Relaxed structures: TiFeO3

One point defect at a time was put into TiFeO3: O vacancy; Ti vacancy; Fe vacancy. The perfect cell has 40 atoms. Its lattice was held, and the atoms relaxed.

TiFeO3 (R3c), spin-polarized, relaxed in PBE (VASP):
{"group": "R3c", "cell": {"a": 5.115, "c": 13.817}, "sites": [["Fe", "6a", 0, 0, 0.2155], ["O", "18b", 0.0088, 0.3636, 0.2821], ["Ti", "6a", 0, 0, 0.015]]}

A neutral O vacancy in TiFeO3 (R3c), 40-atom cell, spin-polarized, relaxed in PBE (VASP):
39
Lattice="0 5.906 4.6055 -5.1147 -2.953 4.6055 5.1147 -2.953 4.6055" pbc="T T T"
Ti 0.031 0.029 0.16
Ti -2.552 -1.515 2.529
Ti 2.56 -1.453 2.469
Ti 0 2.975 2.503
Fe -0.035 -0.025 2.983
O -0.975 -1.556 3.919
O 1.853 -0.077 3.922
O -0.859 1.554 3.935
Ti -2.531 1.429 4.837
Ti 2.567 1.472 4.765
Ti 0.025 -2.89 4.856
Fe -2.644 -1.493 5.254
Fe 2.508 -1.523 5.332
Fe 0.014 2.963 5.25
O 3.468 -3.057 6.169
O -1.653 -3.007 6.171
O -4.449 -1.53 6.208
O 0.65 -1.467 6.22
O 3.413 0.183 6.236
O 0.968 1.414 6.151
O -1.822 2.84 6.225
O 0.867 4.589 6.193
Ti 0.176 0.084 7.277
Fe -2.419 1.354 7.483
Fe -0.032 -2.957 7.6
Fe 2.49 1.483 7.618
O -3.445 -0.102 8.412
O -3.469 3.089 8.428
O -0.972 -4.518 8.487
O 1.85 -3.026 8.529
O -0.885 -1.324 8.465
O -0.688 1.445 8.508
O 4.408 1.413 8.504
O 1.664 3.094 8.458
O 1.621 -0.086 8.58
Fe -0.016 0.003 9.966
O 0.969 -1.572 10.797
O -1.853 -0.022 10.789
O 0.872 1.651 10.816

A neutral Ti vacancy in TiFeO3 (R3c), 40-atom cell, spin-polarized, relaxed in PBE (VASP):
{"group": "R3", "cell": {"a": 10.229, "c": 13.817}, "sites": [["Fe", "3a", 0, 0, 0.2982], ["Fe", "3a", 0, 0, 0.7803], ["Fe", "9b", 0.0042, 0.5023, 0.2762], ["Fe", "9b", 0.1783, 0.819, 0.113], ["O", "9b", 0.0048, 0.6548, 0.88], ["O", "9b", 0.0071, 0.35, 0.3897], ["O", "9b", 0.0076, 0.8258, 0.7185], ["O", "9b", 0.0092, 0.8421, 0.3741], ["O", "9b", 0.0139, 0.1601, 0.8857], ["O", "9b", 0.1542, 0.4679, 0.2217], ["O", "9b", 0.1605, 0.493, 0.8876], ["O", "9b", 0.174, 0.6823, 0.7174], ["Ti", "3a", 0, 0, 0.9939], ["Ti", "9b", 0.1674, 0.3439, 0.3212], ["Ti", "9b", 0.1689, 0.3397, 0.824]]}

A neutral Fe vacancy in TiFeO3 (R3c), 40-atom cell, spin-polarized, relaxed in PBE (VASP):
39
Lattice="0 5.906 4.6055 -5.1147 -2.953 4.6055 5.1147 -2.953 4.6055" pbc="T T T"
Ti -0.003 0.003 0.224
Ti -2.472 -1.405 2.461
Ti 2.444 -1.426 2.469
Ti 0.009 2.839 2.473
O -1.092 -1.69 3.935
O 1.996 -0.089 3.933
O -0.922 1.78 3.932
Ti -0.033 -2.942 4.751
Ti -2.537 1.498 4.751
Ti 2.562 1.45 4.753
Fe 2.524 -1.485 5.315
Fe -2.556 -1.445 5.331
Fe 0.025 2.935 5.316
O 3.462 -3.039 6.088
O -4.37 -1.479 6.092
O 0.895 4.526 6.09
O -1.601 -3.057 6.224
O 0.669 -1.551 6.22
O 3.448 0.147 6.222
O -1.683 0.195 6.223
O 1.002 1.356 6.222
O -1.855 2.915 6.222
Ti -0.002 -0.001 7.079
Fe -0.005 -3.014 7.65
Fe -2.608 1.514 7.649
Fe 2.608 1.5 7.648
O -0.93 -4.541 8.484
O 1.873 -2.977 8.467
O -0.843 -1.325 8.517
O -3.512 -0.133 8.463
O 1.568 -0.065 8.515
O -0.731 1.386 8.524
O 4.394 1.47 8.482
O -3.475 3.076 8.483
O 1.633 3.111 8.463
Fe -0.007 -0.006 10.023
O 0.961 -1.57 10.811
O -1.853 -0.044 10.817
O 0.877 1.622 10.81
